Relaxed structures: LiO

Biaxial strain was applied to LiO in the (10-10) plane. Positive strain is tensile. The atoms and the rest of the lattice relaxed, so that the only stress is the imposed one.

LiO (P63/mmc), -0.8% biaxial strain in the (10-10) plane, relaxed in r2SCAN (VASP):
{"group": "Cmcm", "cell": {"a": 3.08, "b": 5.396, "c": 7.52}, "sites": [["Li", "4a", 0, 0, 0], ["Li", "4c", 0, 0.3309, 0.75], ["O", "8f", 0, 0.3363, 0.1479]]}

LiO (P63/mmc), -0.8% biaxial strain in the (10-10) plane, relaxed in PBEsol (Quantum ESPRESSO):
{"group": "Cmcm", "cell": {"a": 3.099, "b": 5.429, "c": 7.51}, "sites": [["Li", "4a", 0, 0, 0], ["Li", "4c", 0, 0.3331, 0.75], ["O", "8f", 0, 0.3345, 0.1482]]}

LiO (P63/mmc), +0.8% biaxial strain in the (10-10) plane, relaxed in r2SCAN (VASP):
{"group": "Cmcm", "cell": {"a": 3.13, "b": 5.357, "c": 7.641}, "sites": [["Li", "4a", 0, 0, 0], ["Li", "4c", 0, 0.3339, 0.75], ["O", "8f", 0, 0.3317, 0.1492]]}

LiO (P63/mmc), +0.8% biaxial strain in the (10-10) plane, relaxed in PBEsol (Quantum ESPRESSO):
{"group": "Cmcm", "cell": {"a": 3.149, "b": 5.392, "c": 7.632}, "sites": [["Li", "4a", 0, 0, 0], ["Li", "4c", 0, 0.3337, 0.75], ["O", "8f", 0, 0.332, 0.1496]]}

LiO (P63/mmc), +1.6% biaxial strain in the (10-10) plane, relaxed in r2SCAN (VASP):
{"group": "Cmcm", "cell": {"a": 3.155, "b": 5.34, "c": 7.702}, "sites": [["Li", "4a", 0, 0, 0], ["Li", "4c", 0, 0.3336, 0.75], ["O", "8f", 0, 0.331, 0.1499]]}

LiO (P63/mmc), +1.6% biaxial strain in the (10-10) plane, relaxed in PBEsol (Quantum ESPRESSO):
{"group": "Cmcm", "cell": {"a": 3.174, "b": 5.374, "c": 7.692}, "sites": [["Li", "4a", 0, 0, 0], ["Li", "4c", 0, 0.3341, 0.75], ["O", "8f", 0, 0.3305, 0.1503]]}

LiO (P63/mmc), +1.6% biaxial strain in the (10-10) plane, other dimensions held, relaxed in r2SCAN (VASP):
{"group": "Cmcm", "cell": {"a": 3.155, "b": 5.378, "c": 7.702}, "sites": [["Li", "4a", 0, 0, 0], ["Li", "4c", 0, 0.3325, 0.75], ["O", "8f", 0, 0.3326, 0.1499]]}

LiO (P63/mmc), +1.6% biaxial strain in the (10-10) plane, other dimensions held, relaxed in PBEsol (Quantum ESPRESSO):
{"group": "Cmcm", "cell": {"a": 3.174, "b": 5.41, "c": 7.692}, "sites": [["Li", "4a", 0, 0, 0], ["Li", "4c", 0, 0.3341, 0.75], ["O", "8f", 0, 0.3312, 0.1503]]}
